Relaxed structures: KMnVF6

In KMnVF6, every K atom was replaced by Na, Rb or Cs. Each began in the structure of KMnVF6, and the atoms and the lattice relaxed within its symmetry.

KMnVF6 (P312), spin-polarized, relaxed in r2SCAN (VASP):
{"group": "P312", "cell": {"a": 5.461, "c": 5.545}, "sites": [["F", "6l", 0.3813, 0.0229, 0.6936], ["K", "1a", 0, 0, 0], ["Mn", "1d", "1/3", "2/3", 0.5], ["V", "1f", "2/3", "1/3", 0.5]]}

KMnVF6 (P312), spin-polarized, relaxed in PBEsol (GPAW):
{"group": "P312", "cell": {"a": 5.474, "c": 5.532}, "sites": [["F", "6l", 0.3844, 0.0216, 0.6946], ["K", "1a", 0, 0, 0], ["Mn", "1d", "1/3", "2/3", 0.5], ["V", "1f", "2/3", "1/3", 0.5]]}

NaMnVF6 (P312), spin-polarized, relaxed in PBEsol (GPAW):
{"group": "P312", "cell": {"a": 5.391, "c": 4.807}, "sites": [["F", "6l", 0.3699, 0.0225, 0.7212], ["Mn", "1d", "1/3", "2/3", 0.5], ["Na", "1a", 0, 0, 0], ["V", "1f", "2/3", "1/3", 0.5]]}

RbMnVF6 (P312), spin-polarized, relaxed in PBEsol (GPAW):
{"group": "P312", "cell": {"a": 5.497, "c": 5.908}, "sites": [["F", "6l", 0.3893, 0.0216, 0.6835], ["Mn", "1d", "1/3", "2/3", 0.5], ["Rb", "1a", 0, 0, 0], ["V", "1f", "2/3", "1/3", 0.5]]}

CsMnVF6 (P312), spin-polarized, relaxed in PBEsol (GPAW):
{"group": "P312", "cell": {"a": 5.524, "c": 6.308}, "sites": [["Cs", "1a", 0, 0, 0], ["F", "6l", 0.3946, 0.0216, 0.673], ["Mn", "1d", "1/3", "2/3", 0.5], ["V", "1f", "2/3", "1/3", 0.5]]}

RbMnVF6 (P312), held on the lattice of KMnVF6, spin-polarized, relaxed in r2SCAN (VASP):
{"group": "P312", "cell": {"a": 5.461, "c": 5.548}, "sites": [["F", "6l", 0.3918, 0.0199, 0.6954], ["Mn", "1d", "1/3", "2/3", 0.5], ["Rb", "1a", 0, 0, 0], ["V", "1f", "2/3", "1/3", 0.5]]}

RbMnVF6 (P312), held on the lattice of KMnVF6, spin-polarized, relaxed in PBEsol (GPAW):
{"group": "P312", "cell": {"a": 5.474, "c": 5.533}, "sites": [["F", "6l", 0.392, 0.0206, 0.6957], ["Mn", "1d", "1/3", "2/3", 0.5], ["Rb", "1a", 0, 0, 0], ["V", "1f", "2/3", "1/3", 0.5]]}
